Relaxed structures: Cd2VAsO7

Shear strain was applied to Cd2VAsO7 between [100] and [010]. The strain is the decrease of the right angle between them, in hundredths of a radian. Indices refer to the conventional cell of the ordered crystal (C2/m). Only the atoms relaxed in the strained cells.

Cd2VAsO7 (C2/m), relaxed in LDA (VASP):
{"group": "C2/m", "cell": {"a": 10.791, "b": 8.926, "c": 6.879, "beta": 116.63}, "sites": [["As", "4i", 0.207, 0, 0.968], ["Cd", "4g", 0, 0.3007, 0], ["Cd", "4h", 0, 0.1936, 0.5], ["O", "4i", 0.1418, 0.5, 0.0498], ["O", "4i", 0.1432, 0, 0.5319], ["O", "4i", 0.2448, 0.5, 0.7563], ["O", "8j", 0.109, 0.3425, 0.3718], ["O", "8j", 0.1131, 0.1586, 0.8703], ["V", "4i", 0.2028, 0.5, 0.4777]]}

Cd2VAsO7 (C2/m), +1.8% shear strain between [100] and [010], relaxed in LDA (VASP):
{"group": "P-1", "cell": {"a": 6.88, "b": 6.94, "c": 7.063, "alpha": 79.22, "beta": 69.68, "gamma": 69.94}, "sites": [["As", "2i", 0.0316, 0.7087, 0.7061], ["Cd", "2i", 0.0019, 0.7992, 0.1978], ["Cd", "2i", 0.4975, 0.6936, 0.3069], ["O", "2i", 0.0524, 0.8587, 0.8568], ["O", "2i", 0.128, 0.7732, 0.455], ["O", "2i", 0.131, 0.4546, 0.7702], ["O", "2i", 0.2445, 0.2437, 0.2414], ["O", "2i", 0.3713, 0.7307, 0.0489], ["O", "2i", 0.3718, 0.049, 0.7367], ["O", "2i", 0.4705, 0.6438, 0.642], ["V", "2i", 0.4775, 0.7963, 0.7992]]}

Cd2VAsO7 (C2/m), +3.6% shear strain between [100] and [010], relaxed in LDA (VASP):
{"group": "P-1", "cell": {"a": 6.878, "b": 6.881, "c": 7.125, "alpha": 69.55, "beta": 79.22, "gamma": 70.06}, "sites": [["As", "2i", 0.21, 0.5317, 0.2047], ["Cd", "2i", 0.1937, 0.9951, 0.8073], ["Cd", "2i", 0.2977, 0.5038, 0.6964], ["O", "2i", 0.0456, 0.3674, 0.7317], ["O", "2i", 0.145, 0.9705, 0.1412], ["O", "2i", 0.2276, 0.8711, 0.5489], ["O", "2i", 0.2552, 0.2557, 0.2595], ["O", "2i", 0.2748, 0.6266, 0.9552], ["O", "2i", 0.3595, 0.5524, 0.3559], ["O", "2i", 0.4508, 0.1279, 0.7597], ["V", "2i", 0.2948, 0.9776, 0.3008]]}

Cd2VAsO7 (C2/m), +5.4% shear strain between [100] and [010], relaxed in LDA (VASP):
{"group": "P-1", "cell": {"a": 6.816, "b": 6.881, "c": 7.187, "alpha": 69.42, "beta": 79.21, "gamma": 70.19}, "sites": [["As", "2i", 0.2112, 0.5321, 0.2031], ["Cd", "2i", 0.1937, 0.9926, 0.8075], ["Cd", "2i", 0.2961, 0.5056, 0.6949], ["O", "2i", 0.0459, 0.3652, 0.7337], ["O", "2i", 0.1466, 0.9694, 0.1406], ["O", "2i", 0.2244, 0.871, 0.5486], ["O", "2i", 0.2523, 0.2565, 0.2596], ["O", "2i", 0.2762, 0.6255, 0.9551], ["O", "2i", 0.3607, 0.5512, 0.3552], ["O", "2i", 0.4509, 0.1273, 0.7559], ["V", "2i", 0.2929, 0.9781, 0.3021]]}
